Relaxed structures: CdMnS2

A uniaxial stress strained CdMnS2 along [100]. Positive strain is tensile. Indices refer to the conventional cell of the ordered crystal (Cm). The atoms and the rest of the lattice relaxed, so that the only stress is the imposed one.

CdMnS2 (Cm), spin-polarized, relaxed in PBE (VASP):
{"group": "Cm", "cell": {"a": 6.968, "b": 4.075, "c": 7.039, "beta": 109.27}, "sites": [["Cd", "2a", 0.4964, 0.5, 0.9945], ["Mn", "2a", 0.0035, 0.5, 0.5045], ["S", "2a", 0.3687, 0.5, 0.6079], ["S", "2a", 0.3814, 0, 0.143]]}

CdMnS2 (Cm), -1.2% uniaxial strain along [100], spin-polarized, relaxed in PBE (VASP):
{"group": "Cm", "cell": {"a": 6.884, "b": 4.097, "c": 7.027, "beta": 108.56}, "sites": [["Cd", "2a", 0.4954, 0.5, 0.9939], ["Mn", "2a", 0.0024, 0.5, 0.504], ["S", "2a", 0.3696, 0.5, 0.6085], ["S", "2a", 0.3826, 0, 0.1436]]}

CdMnS2 (Cm), +1.2% uniaxial strain along [100], spin-polarized, relaxed in PBE (VASP):
{"group": "Cm", "cell": {"a": 7.052, "b": 4.053, "c": 7.048, "beta": 109.93}, "sites": [["Cd", "2a", 0.4975, 0.5, 0.9952], ["Mn", "2a", 0.0045, 0.5, 0.5051], ["S", "2a", 0.3677, 0.5, 0.6073], ["S", "2a", 0.3803, 0, 0.1424]]}

CdMnS2 (Cm), +2.4% uniaxial strain along [100], spin-polarized, relaxed in PBE (VASP):
{"group": "Cm", "cell": {"a": 7.135, "b": 4.032, "c": 7.055, "beta": 110.56}, "sites": [["Cd", "2a", 0.4986, 0.5, 0.9959], ["Mn", "2a", 0.0054, 0.5, 0.5057], ["S", "2a", 0.3667, 0.5, 0.6067], ["S", "2a", 0.3793, 0, 0.1417]]}

CdMnS2 (Cm), +2.4% uniaxial strain along [100], other dimensions held, spin-polarized, relaxed in PBE (VASP):
{"group": "Cm", "cell": {"a": 7.135, "b": 4.075, "c": 7.057, "beta": 109.69}, "sites": [["Cd", "2a", 0.0004, 0, 0.0038], ["Mn", "2a", 0.4957, 0, 0.495], ["S", "2a", 0.1202, 0.5, 0.8586], ["S", "2a", 0.1336, 0, 0.3927]]}
